Relaxed structures: Te

The outermost plane of Te on both faces of a (0001) film of Te was replaced by S or Se. The film has 7 atoms in its cell. They relaxed, at the in-plane lattice that an earlier step gave it.

A (0001) film of Te, about 14 Å thick, relaxed in PBE (Quantum ESPRESSO) (doubtful):
7
Lattice="4.4953 0 0 -2.2476 3.893 0 0 0 24.9108" pbc="T T F"
Te 0.931 3.497 6.946
Te 2.87 2.467 8.634
Te 0.703 0.999 10.508
Te 3.216 0 12.455
Te -1.545 2.894 14.403
Te 0.622 1.426 16.277
Te 3.178 0.396 17.965

A (0001) film of Te, about 14 Å thick, with S for the outermost Te, relaxed in PBE (Quantum ESPRESSO) (doubtful):
7
Lattice="4.4953 0 0 -2.2476 3.893 0 0 0 24.1066" pbc="T T F"
S 0.861 3.566 6.929
Te 2.779 2.817 8.086
Te 0.78 1.051 10.109
Te 3.382 0 12.053
Te -1.467 2.842 13.998
Te 0.532 1.076 16.02
S 3.109 0.327 17.178

A (0001) film of Te, about 14 Å thick, with Se for the outermost Te, relaxed in PBE (Quantum ESPRESSO) (doubtful):
7
Lattice="4.4953 0 0 -2.2476 3.893 0 0 0 24.1066" pbc="T T F"
Se 0.889 3.527 6.742
Te 2.811 2.701 8.12
Te 0.744 1.025 10.089
Te 3.335 0 12.053
Te -1.504 2.868 14.017
Te 0.563 1.192 15.986
Se 3.137 0.366 17.365
